Crystal record: MnRuGa2 (P4/mmm)

The starting structure is that of MnGa (P4/mmm), with 1/2 of the Mn replaced by Ru in one ordered arrangement.

How was it computed?
We optimised the atoms and lattice with plane-wave PBEsol in VASP, keeping the symmetry. We then ran MS2 (VASP) on the result. For comparison we relaxed it with the machine-learned potential PET-OMat-S.

Computing times, on virtual CPUs of a shared server
Method | k-points | One run
PBEsol (VASP) | 13×13×7 | 3.7 min on 2 CPUs
MS2 (VASP) | 13×13×7 | 10 min on 8 CPUs
PET-OMat-S | n/a | under 1 s on 1 CPU
One run is the wall time to compute the 4-atom cell from scratch, at fixed geometry with those k-points, plus any analysis of its bands, orbitals and charges, which differs between methods.

The density of states is a broadened average over interpolated bands, and can be 20% or more from the value at the Fermi level itself. The formation energy's elemental references include antiferromagnetic fcc Mn. The Fermi velocity is from interpolated bands, which at times puts it 10 to 20% too low. Bulk MnRuGa2 was computed with parallel spins. At its relaxed geometry under PBEsol, one antiparallel start ends about 95 meV per magnetic atom higher, and no other order was tried.

What does the calculation predict?
Formation energy (eV/atom): PBEsol gives −0.205, PET-OMat-S gives −0.189
Spin moment per atom (μB): PBEsol gives 0.64, MS2 gives 0.69
Volume per atom (Å³): PBEsol gives 13.19, PET-OMat-S gives 14.01
Bulk modulus (GPa): PET-OMat-S gives 116
Density of states at E_F (states/eV per atom): PBEsol gives 0.57, MS2 gives 0.44
Mean Fermi velocity (10⁵ m/s): PBEsol gives 3.8, MS2 gives 4.4

It has no band gap in PBEsol, and the states at the Fermi level are mainly Mn d and Ru d.

What is known of its stability?
At 0 K, PET-OMat-S finds no imaginary vibration in a supercell of 16 atoms.

Where are the atoms?
The crystal is tetragonal (P4/mmm). Its primitive cell in extended XYZ format, in Å:
4
Lattice="2.988 0 0 0 2.988 0 0 0 5.9071" pbc="T T T"
Mn 1.494 1.494 0
Ga 0 0 4.399
Ga 0 0 1.508
Ru 1.494 1.494 2.954